Relaxed structures: SmNi2Ge2

In SmNi2Ge2, one Ge atom in 10 was replaced by Si, Ga or Sb. All runs used one cell of 25 atoms, in which the atoms and the lattice relaxed.

SmNi2Ge2 (I4/mmm), spin-polarized, relaxed in r2SCAN:
{"group": "I4/mmm", "cell": {"a": 4.103, "c": 9.942}, "sites": [["Ge", "4e", 0, 0, 0.3664], ["Ni", "4d", 0, 0.5, 0.25], ["Sm", "2a", 0, 0, 0]]}

Ga substituting for Ge in SmNi2Ge2 (I4/mmm), 1 in 10, spin-polarized, relaxed in PBEsol:
{"group": "I4", "cell": {"a": 9.066, "c": 9.921}, "sites": [["Ga", "2a", 0, 0, 0.1629], ["Ge", "2a", 0, 0, 0.4289], ["Ge", "8c", 0.0988, 0.2996, 0.6697], ["Ge", "8c", 0.1013, 0.3005, 0.9329], ["Ni", "4b", 0, 0.5, 0.0506], ["Ni", "8c", 0.0996, 0.8022, 0.5505], ["Ni", "8c", 0.1016, 0.7949, 0.0482], ["Sm", "2a", 0, 0, 0.8022], ["Sm", "8c", 0.0995, 0.2998, 0.2999]]}
